Crystal record: TiNb3Cu4 (I4mm)

TiNb3Cu4 was modelled from TiCu (P4/nmm) by replacing 75% of the Ti by Nb in an ordered pattern.

Structure relaxed by r2SCAN in the program VASP. Relaxed separately: PBEsol (VASP) and the machine-learned potential PET-MAD-S 1.6.

Computing times, on virtual CPUs of a shared AMD EPYC server
Method | k-points | One run
r2SCAN (VASP) | 8×8×8 | not given
r2SCAN (GPAW) | 8×8×8 | 8.2 min on 8 CPUs
PBEsol (VASP) | 8×8×8 | not given
PET-MAD-S 1.6 | n/a | under 1 s on 1 CPU
One run is the wall time to compute the 8-atom cell from scratch, at fixed geometry with those k-points, plus any analysis of its bands, orbitals and charges, which differs between methods.

A machine-learned potential finds that this structure, once disturbed, distorts and gains at least 22 meV per atom. The density of states is a broadened average over interpolated bands, and can be 20% or more from the value at the Fermi level itself.

The crystal is tetragonal, I4mm (No. 107), with a = 4.533 Å, c = 11.587 Å. Its sites are Nb 4b (0, 1/2, 0.3222), 2a (0, 0, 0.6804); Ti 2a (0, 0, 0.1716); Cu 4b (0, 1/2, 0.0543), 2a (0, 0, 0.4474), 2a (0, 0, 0.9475).

Property | Method and value
Formation energy (eV/atom) | r2SCAN gives 0.077, PBEsol gives 0.082, PET-MAD-S 1.6 gives 0.023
Volume per atom (Å³) | r2SCAN gives 14.88, PBEsol gives 14.58, PET-MAD-S 1.6 gives 14.92
Density of states within 0.4 eV of E_F (states/eV per atom) | r2SCAN gives 0.81, PBEsol gives 0.87

It has no band gap in r2SCAN, and the states at the Fermi level are mainly Nb d and Ti d.

At 0 K, PET-MAD-S 1.6 finds almost no stiffness against one strain. In r2SCAN it is unstable against its elements.